Relaxed structures from a DFT study of interstitial Ta in SiC (F-43m)

They can include metastable forms and reference structures, such as a clean host or a free molecule. Learned potentials proposed many of the starting structures, and made any amorphous part.

A periodic cell (C36Si36Ta, charge +3), relaxed in r2SCAN:
73
Lattice="0 -4.3567 8.7134 8.7134 0 4.3567 -4.3567 8.7134 0" pbc="T T T"
C 1.091 1.076 1.073
C -1.093 3.27 1.075
Si 0.059 2.2 2.142
Si -2.191 4.466 2.067
Si 2.194 -0.004 2.15
Si 0.017 6.552 2.159
C 1.122 -1.133 3.219
C -1.053 1.094 3.245
C 1.113 3.271 3.248
C -1.08 5.455 3.233
C 3.252 1.066 3.264
C 3.241 5.45 3.284
C 1.087 7.631 3.261
Si -1.952 2.678 3.837
Si 0.163 -0.062 4.299
Si 2.197 2.192 4.327
Si 0.06 4.4 4.305
Si -2.153 6.516 4.346
Si 4.347 -0.018 4.352
Si 6.518 2.077 4.445
Si 4.317 4.369 4.367
Si 2.163 6.548 4.358
Si 4.356 8.709 4.359
C 3.264 -1.102 5.436
Ta -1.728 1.095 5.433
C 1.115 1.087 5.429
C -1.049 3.287 5.406
C 3.235 3.277 5.439
C -3.258 5.438 5.422
C 1.087 5.462 5.441
C 5.431 5.497 5.371
C 3.26 7.634 5.447
C 5.424 1.044 5.495
Si 2.198 -0.017 6.526
Si 6.505 -0.037 6.538
Si 4.317 2.18 6.503
Si -2.192 4.374 6.529
Si 2.185 4.39 6.523
Si -0.007 6.528 6.526
Si 4.341 6.54 6.505
Si 0.053 -2.218 6.565
Si 0.172 2.242 6.571
C 5.348 3.42 7.464
C 1.121 -1.1 7.62
C 5.43 -1.093 7.64
C -1.049 1.088 7.625
C 3.242 1.102 7.601
C -3.269 3.277 7.592
C -1.087 5.434 7.611
C 3.255 5.48 7.613
C 1.122 3.314 7.652
Si 2.186 -2.204 8.708
Si 6.5 -2.191 8.705
Si 0.068 -0.017 8.726
Si 4.259 -0.049 8.668
Si -2.194 2.224 8.69
Si 2.195 2.187 8.723
Si -0.003 4.376 8.717
Si 4.325 4.399 8.701
C 5.438 -3.257 9.811
C 3.249 -1.119 9.806
C 7.656 -1.11 9.82
C 1.106 1.097 9.799
C 5.118 1.082 9.809
C -1.08 3.268 9.776
C 3.251 3.305 9.788
Si 4.325 -2.212 10.89
Si 2.192 0.007 10.883
Si 4.261 2.234 10.929
Si 2.162 4.37 10.891
Si 6.747 -0.481 11.381
C 7.621 -3.277 11.989
C 5.348 -1.232 12.122

A periodic cell (C36Si36Ta, charge +3, atomic moments summing to 0.8 μB), relaxed in r2SCAN:
73
Lattice="0 -4.3567 8.7134 8.7134 0 4.3567 -4.3567 8.7134 0" pbc="T T T"
C 1.1 1.089 1.085
C -1.089 3.249 1.103
Si 2.178 0.026 2.197
Si 0.016 2.17 2.171
Si -2.164 4.349 2.183
Si 2.169 4.331 2.177
Si 0.037 6.539 2.2
C -1.067 1.05 3.214
C 1.087 -1.071 3.253
C 3.271 1.088 3.267
C 1.091 3.251 3.26
C 3.217 5.415 3.301
C -1.087 5.451 3.259
C 1.104 7.63 3.277
Si 0 -0.002 4.349
Si 2.204 2.182 4.333
Si 0.063 4.406 4.3
Si -2.171 6.572 4.319
Si 4.358 0.001 4.352
Si 8.654 0.055 4.41
Si 6.527 2.163 4.38
Si 4.356 4.356 4.361
Si 2.166 6.546 4.374
C 3.28 -1.101 5.433
C 1.141 1.054 5.408
C 5.439 1.079 5.448
C 3.261 3.271 5.43
C -1.028 3.354 5.404
C -3.299 5.512 5.393
C 3.266 7.613 5.447
C 1.096 5.444 5.451
C 5.422 5.423 5.492
Si -0.011 -2.168 6.54
Si 4.386 -2.16 6.516
Si 2.201 -0.035 6.523
Si 6.52 -0.023 6.511
Ta -2.181 2.232 6.54
Si 4.327 2.167 6.5
Si 2.207 4.374 6.523
Si -2.163 4.686 6.514
Si 0.278 2.126 6.573
Si 4.345 6.548 6.556
C 1.106 -1.11 7.618
C 5.454 -1.096 7.61
C 3.254 1.081 7.607
C 1.136 3.297 7.643
C 5.404 3.285 7.578
C 3.268 5.449 7.618
C -1 1.013 7.699
C -3.329 3.359 7.657
C -1.043 5.509 7.657
Si 6.466 2.107 8.435
Si 2.181 -2.171 8.735
Si 6.527 -2.197 8.693
Si 4.3 -0.065 8.657
Si 2.18 2.163 8.709
Si 0.018 4.373 8.72
Si 4.346 4.371 8.7
Si 0.059 -0.067 8.765
Si -2.101 2.118 8.995
C 5.361 1.01 9.734
C 5.443 -3.254 9.801
C 3.256 -1.097 9.812
C 7.629 -1.113 9.778
C 1.104 1.084 9.813
C 3.219 3.305 9.776
C -1.046 3.304 9.852
Si 4.074 2.136 10.85
Si 4.338 -2.197 10.889
Si 6.521 -0.211 10.889
Si 2.152 4.385 10.898
C 7.615 -3.254 11.977
C 5.424 -1.124 12.004

A periodic cell (C36Si36Ta, charge +1), relaxed in r2SCAN:
73
Lattice="0 -4.3567 8.7134 8.7134 0 4.3567 -4.3567 8.7134 0" pbc="T T T"
C 1.096 1.089 1.091
C -1.085 3.236 1.118
Si 2.183 0.019 2.181
Si 0.01 2.164 2.187
Si -2.164 4.344 2.191
Si 2.175 4.33 2.185
Si 0.043 6.534 2.193
C 1.086 -1.065 3.242
C -1.077 1.052 3.223
C 3.271 1.084 3.264
C 1.089 3.249 3.265
C 3.222 5.418 3.298
C -1.082 5.454 3.256
C 1.11 7.63 3.279
Si 2.195 2.175 4.338
Si 0.057 4.404 4.312
Si -2.175 6.575 4.31
Si -0.009 0.005 4.35
Si 4.361 0.002 4.351
Si 8.653 0.066 4.397
Si 6.525 2.176 4.377
Si 4.362 4.365 4.358
Si 2.18 6.546 4.371
C 3.282 -1.102 5.43
C 1.133 1.051 5.411
C 5.439 1.081 5.447
C 3.259 3.268 5.428
C -1.031 3.411 5.421
C 1.104 5.448 5.446
C -3.316 5.544 5.375
C 3.27 7.62 5.443
C 5.434 5.42 5.489
Si -0.021 -2.154 6.537
Si 2.195 -0.036 6.525
Si 6.522 -0.018 6.517
Si 4.325 2.166 6.507
Si 2.199 4.368 6.524
Si -2.174 4.73 6.502
Si 0.032 6.548 6.516
Si 4.353 6.544 6.542
Si 0.247 2.064 6.634
Ta -2.183 2.305 6.562
C 1.116 -1.124 7.622
C 5.453 -1.097 7.603
C 3.251 1.071 7.605
C 1.135 3.286 7.644
C 5.398 3.278 7.584
C -3.36 3.434 7.61
C 3.266 5.451 7.611
C -0.977 0.941 7.7
C -1.037 5.522 7.662
Si 6.413 2.064 8.478
Si 2.183 -2.179 8.738
Si 6.527 -2.19 8.694
Si 4.311 -0.061 8.671
Si 2.178 2.156 8.709
Si 0.017 4.37 8.711
Si 4.345 4.375 8.7
Si 0.057 -0.076 8.764
Si -2.013 2.035 8.965
C 5.356 0.968 9.744
C 5.443 -3.253 9.799
C 3.25 -1.102 9.814
C 7.617 -1.098 9.779
C 1.115 1.072 9.822
C -1.034 3.294 9.847
C 3.216 3.3 9.769
Si 4.102 2.103 10.808
Si 4.342 -2.19 10.889
Si 6.523 -0.15 10.896
Si 2.159 4.385 10.891
C 7.603 -3.241 11.975
C 5.424 -1.113 12.001

A periodic cell (C36Si36Ta, charge +1, atomic moments summing to 0.9 μB), relaxed in r2SCAN:
73
Lattice="0 -4.3567 8.7134 8.7134 0 4.3567 -4.3567 8.7134 0" pbc="T T T"
C 1.104 1.086 1.079
C -1.078 3.23 1.119
Si 2.187 0.008 2.17
Si 0.017 2.159 2.183
Si -2.157 4.324 2.213
Si 2.179 4.329 2.184
Si 0.056 6.53 2.212
C 1.094 -1.069 3.237
C -1.073 1.062 3.245
C 3.272 1.081 3.259
C 1.099 3.246 3.261
C -1.073 5.449 3.269
C 3.22 5.425 3.295
C 1.115 7.637 3.287
Si 0.002 -0.005 4.345
Si 2.202 2.174 4.338
Si 0.047 4.374 4.326
Si -2.166 6.58 4.309
Si 4.363 0.006 4.355
Si 8.626 0.095 4.384
Si 6.517 2.184 4.383
Si 4.361 4.366 4.359
Si 2.177 6.551 4.377
C 3.279 -1.091 5.432
C 1.126 1.056 5.416
C -1.036 3.315 5.377
C 3.268 3.266 5.434
C -3.308 5.543 5.365
C 1.099 5.45 5.442
C 3.276 7.629 5.442
C 5.441 1.087 5.456
C 5.434 5.382 5.518
Si -2.152 4.665 6.438
Si -0.014 -2.155 6.538
Si 4.383 -2.16 6.513
Si 2.192 -0.029 6.533
Si 6.53 -0.007 6.527
Si 0.184 2.157 6.531
Si 4.339 2.171 6.525
Si 2.197 4.367 6.516
Si 4.362 6.546 6.534
Ta -2.28 2.275 6.727
C -3.502 3.512 7.506
C 1.123 -1.131 7.626
C 5.454 -1.092 7.607
C 3.256 1.079 7.614
C 1.116 3.284 7.616
C 5.418 3.263 7.625
C -1.051 5.492 7.628
C 3.266 5.454 7.602
C -0.932 0.925 7.682
Si 6.526 2.158 8.566
Si 2.196 -2.185 8.722
Si 6.525 -2.191 8.687
Si 4.33 -0.042 8.677
Si 2.154 2.162 8.688
Si 0.001 4.354 8.696
Si 4.338 4.375 8.697
Si 0.07 -0.077 8.77
Si -1.915 1.925 9.054
C 5.382 1.026 9.741
C 3.171 3.315 9.742
C 5.429 -3.254 9.782
C 3.26 -1.098 9.805
C 7.626 -1.11 9.768
C 1.124 1.073 9.824
C -1.01 3.287 9.866
Si 4.058 2.154 10.807
Si 4.339 -2.193 10.882
Si 6.538 -0.186 10.908
Si 2.14 4.398 10.887
C 7.574 -3.213 11.97
C 5.412 -1.121 12.003

A periodic cell (C36Si36Ta, charge -1), relaxed in r2SCAN:
73
Lattice="0 -4.3567 8.7134 8.7134 0 4.3567 -4.3567 8.7134 0" pbc="T T T"
C 1.107 1.072 1.071
C -1.07 3.218 1.121
Si 2.195 -0.004 2.167
Si 0.023 2.148 2.185
Si -2.147 4.316 2.218
Si 2.189 4.312 2.175
Si 0.067 6.52 2.212
C 1.101 -1.078 3.236
C -1.063 1.053 3.242
C 1.114 3.233 3.246
C 3.278 1.073 3.255
C -1.06 5.449 3.263
C 3.219 5.404 3.281
C 1.127 7.633 3.282
Si 0.001 -0.009 4.344
Si 4.372 0.001 4.348
Si 2.203 2.167 4.336
Si 0.053 4.355 4.316
Si 4.374 4.367 4.341
Si -2.156 6.569 4.306
Si 8.632 0.087 4.364
Si 6.521 2.187 4.37
Si 2.194 6.541 4.361
C -1.015 3.306 5.326
C 3.286 -1.094 5.425
C 1.122 1.057 5.416
C 3.278 3.259 5.428
C 1.116 5.444 5.424
C -3.294 5.533 5.369
C 3.289 7.621 5.435
C 5.451 1.081 5.453
C 5.451 5.375 5.514
Si -2.114 4.632 6.42
Si -0.011 -2.158 6.533
Si 2.188 -0.032 6.528
Si 6.541 -0.014 6.531
Si 0.152 2.167 6.539
Si 4.346 2.163 6.531
Si 2.205 4.359 6.512
Si 0.036 6.541 6.499
Si 4.374 6.536 6.531
Ta -2.284 2.282 6.728
C -3.509 3.522 7.49
C 1.133 -1.147 7.621
C 5.46 -1.109 7.59
C 3.253 1.065 7.603
C 1.128 3.28 7.61
C 5.422 3.259 7.622
C 3.277 5.445 7.6
C -1.035 5.49 7.613
C -0.918 0.891 7.672
Si 6.526 2.147 8.58
Si 2.206 -2.202 8.707
Si 6.532 -2.194 8.68
Si 4.348 -0.047 8.661
Si 2.157 2.149 8.679
Si 0.001 4.339 8.678
Si 4.348 4.361 8.7
Si 0.073 -0.088 8.753
Si -1.901 1.926 9.028
C 5.385 1.002 9.68
C 3.181 3.291 9.742
C 5.437 -3.267 9.772
C 3.266 -1.117 9.789
C 7.624 -1.112 9.766
C 1.129 1.059 9.822
C -0.996 3.275 9.869
Si 4.096 2.101 10.782
Si 4.347 -2.202 10.872
Si 6.535 -0.159 10.916
Si 2.157 4.385 10.88
C 7.575 -3.214 11.965
C 5.409 -1.132 11.992

A periodic cell (C36Si36Ta, charge -1, atomic moments summing to 0.9 μB), relaxed in r2SCAN:
73
Lattice="0 -4.3567 8.7134 8.7134 0 4.3567 -4.3567 8.7134 0" pbc="T T T"
C 1.102 1.075 1.08
C -1.068 3.219 1.119
Si 2.193 0.002 2.169
Si 0.027 2.148 2.184
Si -2.146 4.326 2.204
Si 0.063 6.521 2.202
C 1.103 -1.079 3.238
C -1.064 1.047 3.232
C 3.28 1.075 3.256
C 1.113 3.24 3.251
C -1.061 5.446 3.255
C 3.221 5.414 3.288
C 1.128 7.629 3.278
Si 0.003 -0.008 4.342
Si 4.375 -0.001 4.346
Si 2.207 2.17 4.334
Si 0.049 4.364 4.318
Si 4.379 4.373 4.34
Si -2.159 6.559 4.307
Si 8.646 0.071 4.356
Si 6.526 2.181 4.368
Si 2.191 6.539 4.367
C -1.022 3.326 5.337
C 3.289 -1.102 5.423
C 1.134 1.049 5.407
C 5.451 1.079 5.448
C 3.281 3.262 5.426
C 1.109 5.442 5.433
C -3.296 5.53 5.369
C 3.283 7.62 5.44
C 5.456 5.389 5.501
Si -0.008 -2.163 6.532
Si 2.195 -0.038 6.524
Si 6.535 -0.02 6.526
Si 4.347 2.16 6.522
Si 2.205 4.361 6.513
Si -2.167 4.628 6.476
Si 0.03 6.532 6.508
Si 4.375 6.537 6.527
Si 0.187 2.128 6.554
Ta -2.237 2.252 6.667
C -3.549 3.483 7.476
C 1.135 -1.144 7.621
C 5.453 -1.108 7.595
C 3.255 1.064 7.594
C 1.133 3.275 7.614
C 5.424 3.262 7.608
C 3.278 5.447 7.596
C -1.046 5.482 7.631
C -0.911 0.902 7.68
Si 6.506 2.123 8.55
Si 2.197 -2.205 8.717
Si 6.531 -2.197 8.68
Si 4.333 -0.045 8.672
Si 2.169 2.146 8.681
Si 0.006 4.342 8.683
Si 4.351 4.364 8.692
Si 0.077 -0.085 8.759
Si -1.913 1.951 8.993
C 5.367 0.991 9.701
C 3.19 3.294 9.729
C 5.439 -3.267 9.775
C 3.263 -1.117 9.796
C 7.628 -1.112 9.766
C 1.134 1.062 9.82
C -1.002 3.282 9.866
Si 4.351 -2.2 10.874
Si 6.52 -0.158 10.894
Si 2.195 -0.033 10.891
Si 4.103 2.191 10.864
Si 2.164 4.385 10.878
C 7.582 -3.216 11.964
C 5.419 -1.129 11.995

A periodic cell (C36Si36Ta, charge +5), relaxed in r2SCAN:
73
Lattice="0 -4.3567 8.7134 8.7134 0 4.3567 -4.3567 8.7134 0" pbc="T T T"
C 1.11 1.092 1.081
C -1.097 3.257 1.09
Si 2.176 0.03 2.208
Si 0.022 2.178 2.156
Si 2.159 4.337 2.175
Si -2.165 4.358 2.174
Si 0.031 6.543 2.206
C -1.053 1.048 3.21
C 1.092 -1.08 3.255
C 3.271 1.085 3.27
C 1.086 3.253 3.264
C 3.214 5.412 3.307
C -1.094 5.451 3.259
C 1.1 7.629 3.279
Si 0.014 -0.012 4.342
Si 2.212 2.184 4.325
Si 0.066 4.419 4.292
Si -2.163 6.572 4.328
Si 4.358 -0.001 4.356
Si 8.653 0.062 4.419
Si 6.529 2.146 4.386
Si 4.345 4.346 4.367
Si 2.155 6.548 4.381
C 3.281 -1.099 5.439
C 1.146 1.053 5.403
C -1.042 3.311 5.392
C 3.258 3.267 5.435
C -3.288 5.492 5.4
C 3.275 7.61 5.445
C 5.442 1.073 5.452
C 1.09 5.441 5.461
C 5.41 5.425 5.487
Si 0.003 -2.181 6.544
Si 4.385 -2.154 6.519
Si 2.21 -0.029 6.525
Si 6.524 -0.027 6.507
Ta -2.177 2.169 6.531
Si 0.309 2.187 6.513
Si 4.331 2.164 6.494
Si 2.214 4.379 6.522
Si -2.168 4.661 6.528
Si 4.339 6.548 6.567
C 1.099 -1.093 7.611
C 5.464 -1.093 7.618
C 3.263 1.093 7.616
C 1.136 3.306 7.645
C 5.406 3.288 7.57
C 3.273 5.443 7.622
C -1.045 1.035 7.67
C -3.303 3.324 7.666
C -1.051 5.504 7.654
Si 6.53 2.164 8.402
Si 4.293 -0.07 8.644
Si 2.179 -2.156 8.732
Si 6.525 -2.212 8.688
Si 2.18 2.167 8.71
Si 0.012 4.372 8.721
Si 4.349 4.365 8.7
Si 0.064 -0.063 8.773
Si -2.181 2.198 9.017
C 5.437 -3.257 9.799
C 3.261 -1.085 9.816
C 7.649 -1.137 9.764
C 5.391 1.038 9.754
C 1.092 1.098 9.806
C 3.219 3.31 9.778
C -1.051 3.309 9.855
Si 4.328 -2.209 10.884
Si 6.528 -0.313 10.895
Si 4.05 2.182 10.9
Si 2.141 4.385 10.902
C 7.62 -3.263 11.973
C 5.407 -1.148 12.018

A periodic cell (C36Si36Ta, atomic moments summing to 0.4 μB), relaxed in r2SCAN:
73
Lattice="0 -4.3567 8.7134 8.7134 0 4.3567 -4.3567 8.7134 0" pbc="T T T"
C 1.098 1.08 1.077
C -1.078 3.229 1.123
Si 2.187 0.007 2.17
Si 0.015 2.156 2.187
Si -2.156 4.329 2.217
Si 2.177 4.326 2.183
Si 0.056 6.528 2.213
C 1.093 -1.067 3.239
C -1.073 1.062 3.246
C 3.272 1.081 3.259
C 1.103 3.242 3.256
C 3.208 5.418 3.293
C -1.071 5.453 3.267
C 1.115 7.639 3.288
Si -0.003 0 4.349
Si 2.201 2.175 4.338
Si 0.047 4.371 4.323
Si -2.166 6.58 4.31
Si 4.364 0.008 4.356
Si 8.627 0.089 4.374
Si 6.515 2.188 4.379
Si 4.365 4.375 4.353
Si 2.177 6.548 4.374
C 3.281 -1.09 5.434
C 1.128 1.057 5.414
C -1.012 3.338 5.383
C 3.27 3.268 5.436
C 1.102 5.449 5.438
C -3.312 5.552 5.367
C 3.277 7.627 5.442
C 5.441 1.089 5.458
C 5.441 5.389 5.515
Si -2.141 4.679 6.429
Si -0.019 -2.149 6.539
Si 2.189 -0.026 6.536
Si 6.528 -0.006 6.532
Si 4.339 2.17 6.534
Si 2.196 4.368 6.52
Si 0.029 6.546 6.512
Si 4.365 6.544 6.536
Si 0.19 2.147 6.551
Ta -2.265 2.292 6.706
C -3.513 3.504 7.492
C 1.126 -1.134 7.627
C 5.452 -1.096 7.603
C 3.249 1.075 7.615
C 1.123 3.285 7.625
C 5.417 3.271 7.627
C -1.049 5.496 7.634
C 3.267 5.454 7.606
C -0.93 0.911 7.676
Si 6.491 2.129 8.57
Si 2.194 -2.191 8.722
Si 6.524 -2.188 8.689
Si 4.334 -0.041 8.676
Si 2.154 2.156 8.694
Si 0.004 4.356 8.696
Si 4.34 4.375 8.704
Si 0.067 -0.078 8.763
Si -1.921 1.94 9.022
C 5.376 1.013 9.716
C 5.432 -3.255 9.784
C 3.256 -1.104 9.803
C 7.615 -1.1 9.774
C 1.119 1.068 9.827
C 3.179 3.301 9.751
C -1.009 3.284 9.865
Si 4.082 2.135 10.82
Si 4.341 -2.191 10.881
Si 6.525 -0.155 10.919
Si 2.146 4.395 10.887
C 7.574 -3.211 11.97
C 5.407 -1.12 12.003

A periodic cell (C36Si36Ta, atomic moments summing to 1.4 μB), relaxed in r2SCAN:
73
Lattice="0 -4.3567 8.7134 8.7134 0 4.3567 -4.3567 8.7134 0" pbc="T T T"
C 1.096 1.091 1.092
C -1.078 3.229 1.123
Si 2.184 0.012 2.177
Si 0.019 2.162 2.19
Si -2.154 4.336 2.204
Si 2.192 4.335 2.184
Si 0.052 6.532 2.2
C 1.094 -1.071 3.245
C -1.072 1.056 3.241
C 3.272 1.083 3.264
C 1.104 3.253 3.261
C 3.223 5.428 3.298
C -1.07 5.456 3.263
C 1.116 7.636 3.282
Si 2.2 2.178 4.342
Si 0.047 4.381 4.324
Si -2.168 6.569 4.317
Si -0.002 -0.005 4.35
Si 4.365 0.004 4.354
Si 8.634 0.087 4.381
Si 6.518 2.186 4.381
Si 4.366 4.374 4.354
Si 2.184 6.552 4.376
C -1.033 3.323 5.344
C 3.28 -1.096 5.431
C 1.122 1.059 5.418
C 3.271 3.27 5.431
C -3.295 5.523 5.381
C 1.103 5.454 5.442
C 5.441 1.086 5.456
C 5.438 5.397 5.51
C 3.272 7.631 5.451
Si -0.011 -2.163 6.536
Si 2.188 -0.032 6.526
Si 6.526 -0.012 6.531
Si 0.17 2.157 6.536
Si 4.338 2.171 6.523
Si 2.199 4.37 6.517
Si -2.169 4.614 6.484
Si 0.022 6.544 6.515
Si 4.362 6.55 6.535
Ta -2.253 2.249 6.697
C -3.541 3.493 7.513
C 1.122 -1.134 7.627
C 5.446 -1.097 7.608
C 3.248 1.077 7.599
C 1.119 3.283 7.613
C 5.419 3.268 7.613
C -1.055 5.486 7.633
C 3.27 5.456 7.602
C -0.915 0.935 7.698
Si 6.529 2.16 8.552
Si 2.19 -2.196 8.726
Si 6.526 -2.191 8.688
Si 4.318 -0.036 8.678
Si 2.166 2.164 8.688
Si -0.002 4.35 8.692
Si 4.343 4.372 8.698
Si 0.073 -0.077 8.776
Si -1.925 1.95 9.024
C 5.361 1.009 9.727
C 3.183 3.311 9.736
C 5.429 -3.257 9.782
C 3.256 -1.106 9.802
C 7.629 -1.113 9.773
C 1.134 1.075 9.822
C -1.02 3.296 9.867
Si 4.34 -2.192 10.881
Si 6.513 -0.174 10.882
Si 4.083 2.214 10.87
Si 2.152 4.395 10.884
C 7.576 -3.212 11.972
C 5.414 -1.121 12.002

A periodic cell (C36Si36Ta, charge +2, atomic moments summing to 0.4 μB), relaxed in r2SCAN:
73
Lattice="0 -4.3567 8.7134 8.7134 0 4.3567 -4.3567 8.7134 0" pbc="T T T"
C 1.101 1.09 1.079
C -1.084 3.233 1.109
Si 2.184 0.012 2.166
Si 0.014 2.165 2.174
Si -2.158 4.327 2.201
Si 2.164 4.331 2.187
Si 0.052 6.532 2.208
C 1.095 -1.068 3.229
C -1.07 1.058 3.235
C 3.271 1.078 3.257
C 1.084 3.246 3.271
C -1.079 5.442 3.267
C 3.214 5.423 3.3
C 1.11 7.635 3.286
Si 0.008 -0.011 4.338
Si 2.204 2.172 4.333
Si 0.051 4.39 4.333
Si -2.169 6.583 4.303
Si 4.36 0.003 4.353
Si 8.635 0.087 4.384
Si 6.518 2.175 4.38
Si 4.36 4.361 4.359
Si 2.171 6.552 4.38
C 3.282 -1.098 5.432
C 1.137 1.043 5.405
C 3.265 3.264 5.43
C -3.313 5.55 5.356
C 3.277 7.625 5.44
C 5.438 1.082 5.452
C -1.037 3.349 5.45
C 5.433 5.386 5.505
C 1.097 5.45 5.456
Si -0.016 -2.156 6.536
Si 4.385 -2.156 6.524
Si 2.204 -0.038 6.532
Si 6.527 -0.014 6.516
Si 4.335 2.167 6.512
Si 2.201 4.365 6.517
Si -2.179 4.704 6.46
Si 4.365 6.545 6.53
Si 0.238 2.105 6.561
Ta -2.237 2.276 6.672
C -3.464 3.502 7.505
C 1.119 -1.126 7.622
C 5.455 -1.085 7.617
C 3.259 1.08 7.615
C 1.122 3.283 7.622
C 5.416 3.265 7.613
C -1.056 5.5 7.644
C 3.269 5.452 7.599
C -0.94 0.957 7.684
Si 6.483 2.113 8.522
Si 2.188 -2.174 8.731
Si 6.53 -2.195 8.687
Si 4.316 -0.047 8.686
Si 2.161 2.163 8.695
Si 0.01 4.36 8.706
Si 4.338 4.378 8.691
Si 0.068 -0.076 8.768
Si -1.919 1.932 9.04
C 3.178 3.318 9.743
C 5.434 -3.252 9.785
C 3.255 -1.094 9.816
C 7.63 -1.107 9.766
C 5.385 1.027 9.78
C 1.12 1.076 9.819
C -1.015 3.29 9.856
Si 4.039 2.162 10.822
Si 4.338 -2.195 10.884
Si 6.532 -0.198 10.897
Si 2.14 4.397 10.891
C 7.583 -3.221 11.968
C 5.415 -1.122 12.003

A periodic cell (C36Si36Ta, charge +2, atomic moments summing to 1.2 μB), relaxed in r2SCAN:
73
Lattice="0 -4.3567 8.7134 8.7134 0 4.3567 -4.3567 8.7134 0" pbc="T T T"
C 1.102 1.089 1.087
C -1.087 3.249 1.107
Si 2.178 0.025 2.201
Si 0.015 2.17 2.177
Si 2.173 4.33 2.176
Si -2.164 4.35 2.191
Si 0.041 6.545 2.199
C -1.069 1.056 3.226
C 1.087 -1.072 3.257
C 3.27 1.087 3.27
C 1.099 3.248 3.255
C 3.216 5.412 3.299
C -1.08 5.461 3.255
C 1.107 7.635 3.278
Si 2.202 2.181 4.338
Si 0.062 4.399 4.294
Si -2.167 6.571 4.323
Si -0.003 -0.001 4.354
Si 4.36 0.004 4.356
Si 8.655 0.055 4.409
Si 6.527 2.167 4.383
Si 4.355 4.357 4.363
Si 2.171 6.549 4.373
C 3.28 -1.096 5.434
C 1.129 1.062 5.417
C -1.006 3.328 5.354
C 3.261 3.271 5.436
C 1.1 5.45 5.442
C -3.291 5.506 5.398
C 5.442 1.08 5.455
C 5.423 5.424 5.498
C 3.269 7.617 5.451
Si -0.008 -2.17 6.539
Si 2.191 -0.028 6.521
Si 6.523 -0.019 6.524
Si 0.24 2.19 6.53
Si 4.331 2.169 6.512
Si 2.204 4.378 6.524
Si -2.139 4.652 6.492
Si 0.03 6.551 6.511
Ta -2.201 2.205 6.565
Si 4.344 6.548 6.562
C 1.105 -1.112 7.617
C 5.455 -1.102 7.608
C 3.248 1.081 7.606
C 1.133 3.303 7.64
C 5.406 3.285 7.585
C 3.269 5.448 7.622
C -1.045 5.505 7.646
C -1.002 0.996 7.704
C -3.347 3.348 7.661
Si 6.512 2.163 8.478
Si 2.182 -2.175 8.727
Si 6.525 -2.198 8.693
Si 4.31 -0.06 8.65
Si 2.172 2.166 8.703
Si 0.009 4.367 8.711
Si 4.349 4.365 8.706
Si 0.057 -0.064 8.76
Si -2.097 2.122 8.997
C 5.363 0.997 9.715
C 5.435 -3.255 9.798
C 3.256 -1.098 9.804
C 7.632 -1.122 9.775
C 1.105 1.084 9.814
C 3.212 3.303 9.774
C -1.045 3.307 9.859
Si 4.081 2.139 10.848
Si 4.333 -2.197 10.886
Si 6.51 -0.233 10.892
Si 2.152 4.387 10.893
C 7.613 -3.254 11.979
C 5.408 -1.137 12.013

A periodic cell (C36Si36Ta, charge +4, atomic moments summing to 0.4 μB), relaxed in r2SCAN:
73
Lattice="0 -4.3567 8.7134 8.7134 0 4.3567 -4.3567 8.7134 0" pbc="T T T"
C 1.103 1.089 1.083
C -1.09 3.258 1.092
Si 2.175 0.026 2.202
Si 0.022 2.175 2.161
Si 2.164 4.334 2.177
Si -2.162 4.354 2.182
Si 0.032 6.542 2.203
C -1.057 1.045 3.207
C 1.089 -1.079 3.255
C 3.271 1.085 3.267
C 1.09 3.252 3.26
C -1.085 5.449 3.26
C 3.213 5.411 3.305
C 1.101 7.63 3.277
Si 0.008 -0.009 4.343
Si 2.208 2.181 4.327
Si 0.067 4.41 4.3
Si -2.166 6.568 4.323
Si 4.359 0 4.354
Si 8.654 0.055 4.413
Si 6.531 2.152 4.383
Si 4.349 4.35 4.365
Si 2.159 6.547 4.378
C 3.282 -1.1 5.436
C 1.144 1.05 5.404
C -1.031 3.333 5.396
C 3.261 3.267 5.433
C -3.296 5.503 5.394
C 3.268 7.61 5.446
C 5.442 1.076 5.45
C 1.093 5.445 5.457
C 5.414 5.417 5.495
Si -0.005 -2.18 6.544
Si 4.385 -2.159 6.52
Si 2.205 -0.033 6.522
Si 6.522 -0.026 6.51
Ta -2.185 2.191 6.526
Si 0.295 2.151 6.537
Si 4.333 2.166 6.498
Si 2.209 4.376 6.521
Si -2.167 4.684 6.522
Si 4.339 6.546 6.562
C 1.097 -1.099 7.616
C 5.457 -1.091 7.619
C 3.258 1.09 7.609
C 1.133 3.3 7.64
C 5.413 3.283 7.578
C 3.268 5.444 7.62
C -1.012 1.057 7.681
C -3.318 3.343 7.661
C -1.046 5.507 7.658
Si 6.517 2.14 8.415
Si 4.291 -0.059 8.647
Si 2.178 -2.167 8.733
Si 6.523 -2.209 8.691
Si 2.18 2.168 8.71
Si 0.013 4.372 8.72
Si 4.348 4.37 8.699
Si 0.067 -0.052 8.77
Si -2.159 2.157 9.009
C 5.374 1.048 9.742
C 5.438 -3.26 9.801
C 3.26 -1.09 9.812
C 7.636 -1.127 9.773
C 1.1 1.095 9.812
C -1.056 3.301 9.85
C 3.225 3.302 9.782
Si 4.332 -2.208 10.884
Si 6.524 -0.272 10.895
Si 4.064 2.162 10.893
Si 2.148 4.384 10.9
C 7.617 -3.262 11.977
C 5.416 -1.139 12.011
